Trigonal Pb3CdSe2Te2 from first principles

The starting structure is that of Pb3CdSe4 (R-3m), with half of the Se replaced by Te in one ordered arrangement.

Method
The DFT code relaxed the cell in HSE06, with the DFT code's soft PAW datasets, plane waves to 420 eV, Gaussian smearing of 0.02 eV. A copy was also relaxed with r2SCAN, the machine-learned potential PET-OMAD-S and r2SCAN+rVV10.

Computing times, on virtual CPUs of a shared Intel Xeon server
Method | k-points | One run
HSE06 | 7×7×7 | 62 s on 12 CPUs
r2SCAN | 7×7×7 | 2.5 min on 1 CPU
r2SCAN+rVV10 | 7×7×7 | 66 s on 1 CPU
HSE03 | 4×4×4 | 1.8 min on 2 CPUs
PET-OMAD-S | n/a | under 1 s on 1 CPU
One run is the wall time to compute the 8-atom cell from scratch, at fixed geometry with those k-points, plus any analysis of its bands, orbitals and charges, which differs between methods. Semilocal runs correct the energies, forces and stresses of HSE03 for a coarse k-mesh, and a single run's time leaves them out.

Spin-orbit coupling is left out of the properties listed below, though the crystal holds Pb and Te.

Structure
The crystal is trigonal (R-3m). Its primitive cell in extended XYZ format, in Å:
8
Lattice="4.3976 0 0 -2.1988 -3.8084 0 0 2.5389 -14.3726" pbc="T T T"
Se 0 -2.539 -1.468
Se 2.199 1.269 -12.904
Cd 0 0 0
Te 0 0 -5.213
Te 2.199 -1.269 -9.159
Pb 0 0 -11.134
Pb 2.199 1.269 -7.186
Pb 2.199 -1.269 -3.239

Cd has 6 Se at 2.93 Å.

Properties
Property | HSE06 | r2SCAN | PET-OMAD-S | r2SCAN+rVV10
Band gap (eV) | 1.01 | 0.81 | n/a | 0.74
Formation energy (eV/atom) | −0.508 | −0.557 | −0.418 | −0.550
Volume per atom (Å³) | 30.09 | 30.24 | 29.09 | 29.67
Bulk modulus (GPa) | n/a | n/a | 49 | n/a
Harmonic-mean electron mass (m_e) | n/a | 0.166 | n/a | n/a
Harmonic-mean hole mass (m_e) | n/a | 0.33 | n/a | n/a

In HSE06 the gap is indirect. The tight-binding model GFN1-xTB disagrees on the bulk modulus, giving 71 GPa.

Stability
At 0 K, PET-OMAD-S finds no imaginary vibration in a supercell of 32 atoms.